Relaxed structures: Pb7S5Se2

One point defect at a time was put into Pb7S5Se2: S vacancy (site 1 of 3); S vacancy (site 3 of 3); Se vacancy. The perfect cell has 28 atoms. Its lattice was held, and the atoms relaxed.

Pb7S5Se2 (I4/mmm), relaxed in PBEsol (our DFT code):
{"group": "I4/mmm", "cell": {"a": 4.218, "c": 41.7}, "sites": [["Pb", "2a", 0, 0, 0], ["Pb", "4e", 0, 0, 0.1409], ["Pb", "4e", 0, 0, 0.2877], ["Pb", "4e", 0, 0, 0.4293], ["S", "2b", 0, 0, 0.5], ["S", "4e", 0, 0, 0.0706], ["S", "4e", 0, 0, 0.3587], ["Se", "4e", 0, 0, 0.214]]}

Pb7S5Se2 (I4/mmm), relaxed in LDA (CP2K):
{"group": "I4/mmm", "cell": {"a": 4.15, "c": 41.035}, "sites": [["Pb", "2a", 0, 0, 0], ["Pb", "4e", 0, 0, 0.1409], ["Pb", "4e", 0, 0, 0.2877], ["Pb", "4e", 0, 0, 0.4293], ["S", "2b", 0, 0, 0.5], ["S", "4e", 0, 0, 0.0706], ["S", "4e", 0, 0, 0.3586], ["Se", "4e", 0, 0, 0.2139]]}

A neutral S vacancy (site 1 of 3) in Pb7S5Se2 (I4/mmm), 28-atom cell, relaxed in PBEsol (our DFT code):
27
Lattice="-4.2179 4.2179 0 -4.2179 -4.2179 0 2.109 2.109 20.8499" pbc="T T T"
S -2.109 -2.109 0.034
Pb -4.218 0 0.008
Pb 0 0 0.027
S -2.109 2.109 0.191
Pb -2.109 -2.109 2.951
S -4.218 0 3.005
S 0 0 2.972
Pb -2.109 2.109 2.99
S -2.109 -2.109 5.933
Pb -4.218 0 5.888
Pb 0 0 5.898
Pb -2.109 2.109 8.255
Pb -2.109 -2.109 8.878
Se -4.218 0 8.919
Se 0 0 8.897
Se -2.109 -2.109 11.967
Pb -4.218 0 11.955
Pb 0 0 11.99
Se -2.109 2.109 11.974
Pb -2.109 2.109 14.912
Pb -2.109 -2.109 14.984
S -4.218 0 15.015
S 0 0 14.961
S -2.109 -2.109 17.945
Pb -4.218 0 17.869
Pb 0 0 17.898
S -2.109 2.109 17.989

A neutral S vacancy (site 1 of 3) in Pb7S5Se2 (I4/mmm), 28-atom cell, relaxed in LDA (CP2K):
27
Lattice="-4.1495 4.1495 0 -4.1495 -4.1495 0 2.0748 2.0748 20.5174" pbc="T T T"
Pb -4.15 0 0.001
Pb 0 0 0.014
S -2.075 -2.075 0.05
S -2.075 2.075 0.208
Pb -2.075 -2.075 2.881
S 0 0 2.942
S -4.15 0 2.976
Pb -2.075 2.075 2.957
Pb -4.15 0 5.779
Pb 0 0 5.787
S -2.075 -2.075 5.854
Pb -2.075 2.075 8.062
Pb -2.075 -2.075 8.701
Se -4.15 0 8.799
Se 0 0 8.779
Pb -4.15 0 11.738
Se -2.075 -2.075 11.799
Pb 0 0 11.769
Se -2.075 2.075 11.813
Pb -2.075 -2.075 14.729
S 0 0 14.737
Pb -2.075 2.075 14.67
S -4.15 0 14.789
Pb -4.15 0 17.575
Pb 0 0 17.59
S -2.075 -2.075 17.682
S -2.075 2.075 17.728

A neutral S vacancy (site 3 of 3) in Pb7S5Se2 (I4/mmm), 28-atom cell, relaxed in PBEsol (our DFT code):
27
Lattice="-4.2179 4.2179 0 -4.2179 -4.2179 0 2.109 2.109 20.8499" pbc="T T T"
Pb -4.218 0 0
Pb 0 0 0
S -2.109 2.109 0
Pb -2.109 -2.109 2.805
S -4.218 0 2.921
S 0 0 2.93
Pb -2.109 2.109 2.95
S -2.109 -2.109 5.742
Pb -4.218 0 5.844
Pb 0 0 5.854
S -2.109 2.109 5.89
Pb -2.109 -2.109 8.816
Se -4.218 0 8.906
Pb -2.109 2.109 8.858
Se 0 0 8.952
Se -2.109 -2.109 11.898
Se -2.109 2.109 11.944
Pb -4.218 0 11.992
Pb 0 0 12.034
Pb -2.109 -2.109 14.996
S -4.218 0 14.96
Pb -2.109 2.109 15.006
S 0 0 15.108
S -2.109 -2.109 17.92
Pb -4.218 0 17.9
S -2.109 2.109 17.928
Pb 0 0 18.045

A neutral S vacancy (site 3 of 3) in Pb7S5Se2 (I4/mmm), 28-atom cell, relaxed in LDA (CP2K):
27
Lattice="-4.1495 4.1495 0 -4.1495 -4.1495 0 2.0748 2.0748 20.5174" pbc="T T T"
Pb -4.15 0 0
Pb 0 0 0
S -2.075 2.075 0
Pb -2.075 -2.075 2.743
S -4.15 0 2.878
S 0 0 2.886
Pb -2.075 2.075 2.906
S -2.075 -2.075 5.652
Pb -4.15 0 5.753
Pb 0 0 5.765
S -2.075 2.075 5.801
Pb -2.075 -2.075 8.673
Pb -2.075 2.075 8.72
Se -4.15 0 8.764
Se 0 0 8.806
Se -2.075 -2.075 11.711
Pb -4.15 0 11.798
Pb 0 0 11.844
Se -2.075 2.075 11.754
S -4.15 0 14.716
Pb -2.075 -2.075 14.753
Pb -2.075 2.075 14.764
S 0 0 14.866
S -2.075 -2.075 17.631
Pb -4.15 0 17.611
S -2.075 2.075 17.639
Pb 0 0 17.774

A neutral Se vacancy in Pb7S5Se2 (I4/mmm), 28-atom cell, relaxed in PBEsol (our DFT code):
27
Lattice="-4.2179 4.2179 0 -4.2179 -4.2179 0 2.109 2.109 20.8499" pbc="T T T"
S -2.121 2.112 0.033
S -4.227 0 2.918
Pb -2.117 2.107 2.938
Pb -2.117 -2.111 2.952
S -0.028 0.019 2.973
Pb -4.212 -0.016 5.897
Pb -0.011 0 5.9
S -6.328 2.1 5.892
S -2.131 2.121 6.025
Se -4.181 -0.047 8.934
Pb -6.295 2.066 8.867
Pb -2.113 2.103 8.888
Se -0.028 0.018 8.973
Se -6.21 1.982 11.932
Pb -4.064 -0.164 12.026
Pb -0.371 0.36 12.005
S -0.074 0.065 14.907
Pb -2.083 2.072 14.899
S -4.173 -0.053 14.965
Pb -6.297 2.069 14.962
S -2.136 2.128 17.774
S -2.116 -2.111 17.914
Pb -4.21 -0.018 17.878
Pb -0.007 -0.003 17.881
S -0.026 0.017 20.821
Pb -2.114 2.105 20.845
Pb 2.1 2.108 20.845

A neutral Se vacancy in Pb7S5Se2 (I4/mmm), 28-atom cell, relaxed in LDA (CP2K):
27
Lattice="-4.1495 4.1495 0 -4.1495 -4.1495 0 2.0748 2.0748 20.5174" pbc="T T T"
S -2.096 2.085 0.035
S -4.167 0.005 2.874
S -0.039 0.028 2.924
Pb -6.22 2.063 2.907
Pb -2.069 2.063 2.896
S -2.085 -2.076 5.804
Pb -4.13 -0.028 5.805
Pb -4.149 4.141 5.81
S -2.094 2.084 5.937
Pb -6.188 2.029 8.732
Se -4.114 -0.045 8.789
Se -0.022 0.012 8.821
Pb -2.064 2.055 8.768
Se -6.11 1.951 11.746
Pb -4 -0.158 11.829
Pb -0.376 0.361 11.81
Pb -2.049 2.037 14.631
S -4.115 -0.043 14.726
S -0.085 0.074 14.673
Pb -6.19 2.03 14.72
S -2.115 2.104 17.489
S -2.097 -2.062 17.63
Pb -4.132 -0.026 17.59
Pb -4.15 4.141 17.595
S -0.039 0.028 20.491
Pb -2.072 2.065 20.506
Pb -2.074 6.216 20.512
